Orthorhombic HfZr5AuSn from first principles

HfZr5AuSn was modelled from Zr6AuSn (Pm-3) by replacing 16.7% of the Zr by Hf in an ordered pattern.

Method
We optimised the atoms and lattice with plane-wave r2SCAN in our DFT code, keeping the symmetry. We then ran LDA (VASP) on the result. For comparison we relaxed it with PBEsol (our DFT code) and the machine-learned potential PET-OMat-S.

Computing times, on virtual CPUs of a shared Intel Xeon server
Method | k-points | One run
r2SCAN (our DFT code) | 6×6×6 | 2.4 min on 2 CPUs
PBEsol (our DFT code) | 6×6×6 | 2.9 min on 1 CPU
LDA (VASP) | 6×6×6 | not given
r2SCAN+SOC (our DFT code) | 6×6×6 | 7.2 min on 2 CPUs
PET-OMat-S | n/a | 1.2 s on 1 CPU
One run is the wall time to compute the 8-atom cell from scratch, at fixed geometry with those k-points, plus any analysis of its bands, orbitals and charges, which differs between methods.

The density of states is a broadened average over interpolated bands, and can be 20% or more from the value at the Fermi level itself.

Structure
The crystal is orthorhombic (Pmm2). Its primitive cell in extended XYZ format, in Å:
8
Lattice="5.5686 0 0 0 5.5521 0 0 0 5.539" pbc="T T T"
Hf 1.37 0 2.769
Zr 4.204 0 2.769
Zr 2.775 1.355 0
Zr 2.775 4.197 0
Zr 0.001 2.776 1.357
Zr 0.001 2.776 4.182
Sn 2.784 2.776 2.769
Au 0.011 0 0

Properties
Property | Method and value
Formation energy (eV/atom) | r2SCAN gives −0.391, PBEsol gives −0.417, PET-OMat-S gives −0.368
Volume per atom (Å³) | r2SCAN gives 21.41, PBEsol gives 20.69, PET-OMat-S gives 21.51
Bulk modulus (GPa) | PBEsol gives 122, PET-OMat-S gives 110
Density of states within 0.4 eV of E_F (states/eV per atom) | r2SCAN gives 0.80, PBEsol gives 0.82, LDA gives 0.87
Shear modulus (GPa) | PBEsol gives 66, PET-OMat-S gives 60
Debye temperature from elasticity (K) | PBEsol gives 317, PET-OMat-S gives 306

It has no band gap in r2SCAN, and the states at the Fermi level are mainly Zr d.

Stability
At 0 K, r2SCAN finds no imaginary vibration at the zone centre.